Relaxed structures: Na3Ag2

In Na3Ag2 at 2 GPa, every Ag atom was replaced by Cu, Cd or Au. Each began in the structure of Na3Ag2, and the atoms and the lattice relaxed at 2 GPa within its symmetry.

Na3Cu2 (P4/mmm), at 2 GPa, relaxed in PBEsol (VASP):
{"group": "P4/mmm", "cell": {"a": 3.585, "c": 15.739}, "sites": [["Cu", "2g", 0, 0, 0.2553], ["Cu", "2g", 0, 0, 0.4169], ["Na", "1a", 0, 0, 0], ["Na", "1d", 0.5, 0.5, 0.5], ["Na", "2h", 0.5, 0.5, 0.1447], ["Na", "2h", 0.5, 0.5, 0.3272]]}

Na3Cd2 (P4/mmm), at 2 GPa, relaxed in PBEsol (VASP):
{"group": "P4/mmm", "cell": {"a": 3.748, "c": 17.45}, "sites": [["Cd", "2g", 0, 0, 0.2197], ["Cd", "2g", 0, 0, 0.4051], ["Na", "1a", 0, 0, 0], ["Na", "1d", 0.5, 0.5, 0.5], ["Na", "2h", 0.5, 0.5, 0.1204], ["Na", "2h", 0.5, 0.5, 0.3117]]}

Na3Au2 (P4/mmm), at 2 GPa, relaxed in PBEsol (VASP):
{"group": "P4/mmm", "cell": {"a": 3.649, "c": 15.747}, "sites": [["Au", "2g", 0, 0, 0.2255], ["Au", "2g", 0, 0, 0.4089], ["Na", "1a", 0, 0, 0], ["Na", "1d", 0.5, 0.5, 0.5], ["Na", "2h", 0.5, 0.5, 0.1312], ["Na", "2h", 0.5, 0.5, 0.3159]]}
